Monoclinic Hf2ReS3Se3 from first principles

Hf2ReS3Se3 was built from Mo2ReS3Se3 (Cm; itself made from MoS2 by substitution) by replacing Mo by Hf.

Our DFT code relaxed the cell in r2SCAN+D3(BJ), with our DFT code's soft PAW datasets, plane waves to 500 eV, Gaussian smearing of 0.1 eV. That geometry also served for SOGGA (VASP). A copy was also relaxed with rVV10 (our DFT code).

Computing times, on virtual CPUs of a shared AMD EPYC server
Method | k-points | One run
r2SCAN+D3(BJ) (our DFT code) | 10×10×10 | 5.7 min on 2 CPUs
r2SCAN+D3(BJ) (VASP) | 10×10×10 | not given
rVV10 (our DFT code) | 10×10×10 | 3.7 min on 2 CPUs
SOGGA (VASP) | 10×10×10 | not given
One run is the wall time to compute the 9-atom cell from scratch, at fixed geometry with those k-points, plus any analysis of its bands, orbitals and charges, which differs between methods.

The formation energy's elemental references include the S8 molecule. SOGGA is a GGA for solids, which keeps the gradient expansion to second order. The density of states is a broadened average over interpolated bands, and can be 20% or more from the value at the Fermi level itself.

Monoclinic, Cm (No. 8), with a = 12.873 Å, b = 3.423 Å, c = 10.225 Å, β = 119.7°
S 2a (0.8896, 0, 0.5246), 2a (0.6730, 0, 0.5831), 2a (0.5558, 0, 0.8804)
Se 2a (0.2220, 0, 0.1813), 2a (0.9872, 0, 0.2417), 2a (0.3339, 0, 0.9267)
Hf 2a (0.6626, 0, 0.3267), 2a (0.3413, 0, 0.6692)
Re 2a (0.9986, 0, 0.0004)

Property | r2SCAN+D3(BJ) | rVV10 | SOGGA
Formation energy (eV/atom) | −1.145 | −0.974 | n/a
Volume per atom (Å³) | 21.75 | 22.33 | n/a
Density of states at E_F (states/eV per atom) | 0.17 | 0.25 | 0.24

It has no band gap in r2SCAN+D3(BJ), and the states at the Fermi level are mainly Hf d and Re d.